Relaxed structures: MnNi3

The amount of Al in MnNi3 was varied, by putting it in place of one Ni atom in cells of 32, 16 and 8 atoms. In each cell the atoms and the lattice relaxed.

Al substituting for Ni in MnNi3 (Pm-3m), 4.17% Al, spin-polarized, relaxed in PBEsol (VASP):
{"group": "P4/mmm", "cell": {"a": 7.062, "c": 6.972}, "sites": [["Al", "1a", 0, 0, 0], ["Mn", "4j", 0.2564, 0.2564, 0], ["Mn", "4k", 0.2495, 0.2495, 0.5], ["Ni", "1b", 0, 0, 0.5], ["Ni", "1c", 0.5, 0.5, 0], ["Ni", "1d", 0.5, 0.5, 0.5], ["Ni", "2e", 0, 0.5, 0.5], ["Ni", "2f", 0, 0.5, 0], ["Ni", "8s", 0, 0.2517, 0.2488], ["Ni", "8t", 0.25, 0.5, 0.2516]]}

Al substituting for Ni in MnNi3 (Pm-3m), 8.33% Al, spin-polarized, relaxed in PBEsol (VASP):
{"group": "I4/mmm", "cell": {"a": 7.116, "c": 6.931}, "sites": [["Al", "2a", 0, 0, 0], ["Mn", "8h", 0.2429, 0.2429, 0.5], ["Ni", "2b", 0, 0, 0.5], ["Ni", "4c", 0, 0.5, 0], ["Ni", "16n", 0, 0.2517, 0.247]]}

Al substituting for Ni in MnNi3 (Pm-3m), 16.7% Al, spin-polarized, relaxed in PBEsol (VASP):
{"group": "I4/mmm", "cell": {"a": 5.171, "c": 6.734}, "sites": [["Al", "2b", 0, 0, 0.5], ["Mn", "4c", 0, 0.5, 0], ["Ni", "2a", 0, 0, 0], ["Ni", "8f", 0.25, 0.25, 0.25]]}
